Relaxed structures: WP2

In WP2, every W atom was replaced by V or Mo. Each began in the structure of WP2, and the atoms and the lattice relaxed within its symmetry.

WP2 (C2/m), relaxed in BEEF-vdW (VASP):
{"group": "C2/m", "cell": {"a": 8.527, "b": 3.189, "c": 7.504, "beta": 119.25}, "sites": [["P", "4i", 0.1003, 0.5, 0.9], ["P", "4i", 0.1378, 0, 0.5246], ["W", "4i", 0.1579, 0, 0.2066]]}

VP2 (C2/m), relaxed in PBEsol (our DFT code):
{"group": "C2/m", "cell": {"a": 8.379, "b": 3.063, "c": 7.093, "beta": 119.17}, "sites": [["P", "4i", 0.1004, 0.5, 0.8996], ["P", "4i", 0.143, 0, 0.53], ["V", "4i", 0.1559, 0, 0.1975]]}

VP2 (C2/m), relaxed in BEEF-vdW (VASP):
{"group": "C2/m", "cell": {"a": 8.444, "b": 3.104, "c": 7.172, "beta": 119.18}, "sites": [["P", "4i", 0.1005, 0.5, 0.9017], ["P", "4i", 0.1422, 0, 0.5298], ["V", "4i", 0.1563, 0, 0.198]]}

VP2 (C2/m), relaxed in r2SCAN+SOC (our DFT code):
{"group": "C2/m", "cell": {"a": 8.41, "b": 3.112, "c": 7.158, "beta": 119.22}, "sites": [["P", "4i", 0.1009, 0.5, 0.9033], ["P", "4i", 0.1428, 0, 0.5303], ["V", "4i", 0.1564, 0, 0.1983]]}

MoP2 (C2/m), relaxed in BEEF-vdW (VASP):
{"group": "C2/m", "cell": {"a": 8.515, "b": 3.166, "c": 7.516, "beta": 119.22}, "sites": [["Mo", "4i", 0.1581, 0, 0.2064], ["P", "4i", 0.1021, 0.5, 0.9031], ["P", "4i", 0.1386, 0, 0.5249]]}

VP2 (C2/m), held on the lattice of WP2, relaxed in r2SCAN (our DFT code):
{"group": "C2/m", "cell": {"a": 8.482, "b": 3.19, "c": 7.475, "beta": 119.27}, "sites": [["P", "4i", 0.1023, 0.5, 0.9104], ["P", "4i", 0.1441, 0, 0.5301], ["V", "4i", 0.1559, 0, 0.1985]]}

VP2 (C2/m), held on the lattice of WP2, relaxed in BEEF-vdW (VASP):
{"group": "C2/m", "cell": {"a": 8.527, "b": 3.189, "c": 7.505, "beta": 119.26}, "sites": [["P", "4i", 0.1021, 0.5, 0.9095], ["P", "4i", 0.1437, 0, 0.5294], ["V", "4i", 0.1558, 0, 0.1982]]}

VP2 (C2/m), held on the lattice of WP2, relaxed in r2SCAN+SOC (our DFT code):
{"group": "C2/m", "cell": {"a": 8.485, "b": 3.19, "c": 7.472, "beta": 119.28}, "sites": [["P", "4i", 0.1023, 0.5, 0.9103], ["P", "4i", 0.1441, 0, 0.53], ["V", "4i", 0.156, 0, 0.1986]]}
